Relaxed structures: YIn2AlO6

One point defect at a time was put into YIn2AlO6: O vacancy (site 2 of 2); In-on-Y antisite; H interstitial. The perfect cell has 40 atoms. Its lattice was held, and the atoms relaxed.

A neutral O vacancy (site 2 of 2) in YIn2AlO6 (R3), 40-atom cell, relaxed in PBEsol:
39
Lattice="0 6.2523 4.6327 -5.4146 -3.1261 4.6327 5.4146 -3.1261 4.6327" pbc="T T T"
In -0.008 0.036 2.014
O -1.065 -1.388 3.413
O 1.706 -0.244 3.381
O -0.607 1.588 3.47
Al -2.702 -1.569 4.372
Al 2.713 -1.533 4.4
Al 0.012 3.102 4.427
Y -0.027 0.008 5.078
O 3.364 -0.09 5.456
O -4.169 -1.737 5.643
O 1.219 -1.679 5.622
O -2.121 -0.193 5.649
O -1.797 -2.768 5.653
O 3.601 -2.667 5.701
O -1.498 2.948 5.695
O 0.578 4.472 5.708
O 0.872 1.872 5.759
In 0.053 -3.145 6.549
In -2.73 1.546 6.65
In 2.722 1.455 6.723
In -2.691 -1.582 7.38
In 0.013 3.1 7.42
In 2.629 -1.37 7.513
O -1.025 -4.502 8.006
O 1.719 -3.393 7.992
O -0.636 -1.485 8.048
O -3.717 0.172 8.135
O -1.014 1.326 8.137
O -3.378 3.118 8.092
O 4.44 1.38 8.175
O 2.041 3.085 8.158
Al -0.203 -0.04 9.16
Y 0.034 -3.165 9.644
Y -2.759 1.585 9.806
Y 2.811 1.652 9.888
O 0.675 1.301 10.206
O 0.827 -1.231 10.295
O -1.562 -0.146 10.396
In 0.005 -0.01 12.05

A neutral In-on-Y antisite in YIn2AlO6 (R3), 40-atom cell, relaxed in PBEsol:
{"group": "R3", "cell": {"a": 10.829, "c": 13.898}, "sites": [["Al", "3a", 0, 0, 0.3497], ["Al", "9b", 0.0018, 0.5015, 0.35], ["In", "3a", 0, 0, 0.1352], ["In", "3a", 0, 0, 0.6409], ["In", "3a", 0, 0, 0.858], ["In", "9b", 0.0021, 0.5016, 0.135], ["In", "9b", 0.1683, 0.8316, 0.1894], ["O", "9b", 0.0152, 0.6446, 0.2575], ["O", "9b", 0.0174, 0.1466, 0.2571], ["O", "9b", 0.0207, 0.3522, 0.7505], ["O", "9b", 0.0212, 0.1949, 0.592], ["O", "9b", 0.0214, 0.8531, 0.7522], ["O", "9b", 0.1463, 0.6691, 0.7505], ["O", "9b", 0.1658, 0.1451, 0.4151], ["O", "9b", 0.1794, 0.4751, 0.591], ["Y", "9b", 0.1667, 0.8321, 0.9652]]}

A neutral H interstitial in YIn2AlO6 (R3), 40-atom cell, relaxed in PBEsol:
41
Lattice="0 6.2523 4.6327 -5.4146 -3.1261 4.6327 5.4146 -3.1261 4.6327" pbc="T T T"
In 0.137 0.052 1.949
H -1.681 -1.037 2.695
O -1.173 -1.415 3.466
O 1.705 -0.236 3.47
O -0.636 1.518 3.484
Al 2.711 -1.598 4.384
Al 0.022 3.099 4.384
Al -2.788 -1.606 4.53
Y 0.034 0.002 5.15
O 1.225 -1.775 5.611
O -1.862 -2.808 5.722
O -4.181 -1.6 5.737
O 3.345 -0.31 5.671
O -2.044 -0.227 5.705
O 0.917 1.898 5.65
O -1.458 2.977 5.681
O 0.64 4.472 5.707
O 3.588 -2.961 5.832
In 0.019 -3.168 6.625
In 2.758 1.499 6.576
In -2.678 1.551 6.649
In 2.721 -1.613 7.418
In 0.077 3.052 7.372
In -2.654 -1.552 7.474
O 1.649 0.174 8.008
O 4.445 1.273 8.04
O 2.135 3.121 8.048
O -1.023 -4.546 8.123
O 1.706 -3.388 8.12
O -0.599 -1.562 8.068
O -3.726 0.2 8.111
O -0.988 1.318 8.086
O -3.387 3.117 8.171
Al 0.026 -0.016 9.013
Y 2.697 1.49 9.622
Y -0.002 -3.075 9.724
Y -2.672 1.507 9.76
O 0.94 -1.2 10.282
O -1.44 -0.22 10.266
O 0.628 1.337 10.284
In 0.026 -0.034 12.025
